Relaxed structures: In2TeS

In In2TeS at 1 GPa, every S atom was replaced by N, O or P. Each began in the structure of In2TeS, and the atoms and the lattice relaxed at 1 GPa within its symmetry.

In2TeS (Ima2), at 1 GPa, relaxed in PBEsol (VASP):
{"group": "Ima2", "cell": {"a": 6.702, "b": 7.993, "c": 7.993}, "sites": [["In", "4a", 0, 0, 0.248], ["In", "4a", 0, 0, 0.7344], ["S", "4b", 0.25, 0.6681, 0.076], ["Te", "4b", 0.25, 0.1925, 0.9416]]}

In2TeO (Ima2), at 1 GPa, relaxed in PBEsol (VASP):
{"group": "Ima2", "cell": {"a": 6.21, "b": 8.937, "c": 7.626}, "sites": [["In", "4a", 0, 0, 0.2213], ["In", "4a", 0, 0, 0.7909], ["O", "4b", 0.25, 0.0668, 0.0522], ["Te", "4b", 0.25, 0.685, 0.9356]]}

In2TeP (P4mm), at 1 GPa, relaxed in PBEsol (VASP):
{"group": "P4mm", "cell": {"a": 4.889, "c": 4.194}, "sites": [["In", "2c", 0, 0.5, 0.5405], ["P", "1b", 0.5, 0.5, 0.7935], ["Te", "1a", 0, 0, 0.1255]]}
